Relaxed structures: CsPbClBr2

A uniaxial stress strained CsPbClBr2 along [100]. Positive strain is tensile. Indices refer to the conventional cell of the ordered crystal (P4/mmm). The atoms and the rest of the lattice relaxed, so that the only stress is the imposed one.

CsPbClBr2 (P4/mmm), unstable to distortion according to a learned potential, relaxed in PBE (Quantum ESPRESSO):
{"group": "P4/mmm", "cell": {"a": 5.876, "c": 12.03}, "sites": [["Br", "2f", 0, 0.5, 0], ["Br", "2h", 0.5, 0.5, 0.2517], ["Cl", "2e", 0, 0.5, 0.5], ["Cs", "2g", 0, 0, 0.2605], ["Pb", "1c", 0.5, 0.5, 0], ["Pb", "1d", 0.5, 0.5, 0.5]]}

CsPbClBr2 (P4/mmm), -1.5% uniaxial strain along [100], relaxed in PBE (Quantum ESPRESSO):
{"group": "Pmmm", "cell": {"a": 5.788, "b": 5.889, "c": 12.054}, "sites": [["Br", "1b", 0.5, 0, 0], ["Br", "1e", 0, 0.5, 0], ["Br", "2t", 0.5, 0.5, 0.2518], ["Cl", "1d", 0.5, 0, 0.5], ["Cl", "1g", 0, 0.5, 0.5], ["Cs", "2q", 0, 0, 0.2605], ["Pb", "1f", 0.5, 0.5, 0], ["Pb", "1h", 0.5, 0.5, 0.5]]}

CsPbClBr2 (P4/mmm), -3% uniaxial strain along [100], relaxed in PBE (Quantum ESPRESSO):
{"group": "Pmmm", "cell": {"a": 5.7, "b": 5.903, "c": 12.079}, "sites": [["Br", "1b", 0.5, 0, 0], ["Br", "1e", 0, 0.5, 0], ["Br", "2t", 0.5, 0.5, 0.2518], ["Cl", "1d", 0.5, 0, 0.5], ["Cl", "1g", 0, 0.5, 0.5], ["Cs", "2q", 0, 0, 0.2604], ["Pb", "1f", 0.5, 0.5, 0], ["Pb", "1h", 0.5, 0.5, 0.5]]}

CsPbClBr2 (P4/mmm), -4.5% uniaxial strain along [100], relaxed in PBE (Quantum ESPRESSO):
{"group": "Pmmm", "cell": {"a": 5.612, "b": 5.917, "c": 12.106}, "sites": [["Br", "1b", 0.5, 0, 0], ["Br", "1e", 0, 0.5, 0], ["Br", "2t", 0.5, 0.5, 0.2518], ["Cl", "1d", 0.5, 0, 0.5], ["Cl", "1g", 0, 0.5, 0.5], ["Cs", "2q", 0, 0, 0.2603], ["Pb", "1f", 0.5, 0.5, 0], ["Pb", "1h", 0.5, 0.5, 0.5]]}

CsPbClBr2 (P4/mmm), -4.5% uniaxial strain along [100], other dimensions held, relaxed in PBE (Quantum ESPRESSO):
{"group": "Pmmm", "cell": {"a": 5.612, "b": 5.876, "c": 12.03}, "sites": [["Br", "1b", 0.5, 0, 0], ["Br", "1e", 0, 0.5, 0], ["Br", "2t", 0.5, 0.5, 0.2516], ["Cl", "1d", 0.5, 0, 0.5], ["Cl", "1g", 0, 0.5, 0.5], ["Cs", "2q", 0, 0, 0.2601], ["Pb", "1f", 0.5, 0.5, 0], ["Pb", "1h", 0.5, 0.5, 0.5]]}
